Relaxed structures: CaZrPd2Pb

Hydrostatic pressure was applied to CaZrPd2Pb. The atoms and the lattice relaxed at each pressure.

CaZrPd2Pb (Cmmm), at 1 GPa, relaxed in PBEsol (Quantum ESPRESSO):
{"group": "Cmmm", "cell": {"a": 10.539, "b": 11.022, "c": 3.511}, "sites": [["Ca", "4j", 0, 0.1713, 0.5], ["Pb", "4e", 0.25, 0.25, 0], ["Pd", "4g", 0.137, 0, 0], ["Pd", "4i", 0, 0.3796, 0], ["Zr", "4h", 0.1677, 0.5, 0.5]]}

CaZrPd2Pb (Cmmm), at 2 GPa, relaxed in PBEsol (Quantum ESPRESSO):
{"group": "Cmmm", "cell": {"a": 10.523, "b": 10.98, "c": 3.493}, "sites": [["Ca", "4j", 0, 0.1714, 0.5], ["Pb", "4e", 0.25, 0.25, 0], ["Pd", "4g", 0.1365, 0, 0], ["Pd", "4i", 0, 0.3793, 0], ["Zr", "4h", 0.168, 0.5, 0.5]]}

CaZrPd2Pb (Cmmm), at 3 GPa, relaxed in PBEsol (Quantum ESPRESSO):
{"group": "Cmmm", "cell": {"a": 10.51, "b": 10.94, "c": 3.476}, "sites": [["Ca", "4j", 0, 0.1715, 0.5], ["Pb", "4e", 0.25, 0.25, 0], ["Pd", "4g", 0.1361, 0, 0], ["Pd", "4i", 0, 0.379, 0], ["Zr", "4h", 0.1683, 0.5, 0.5]]}
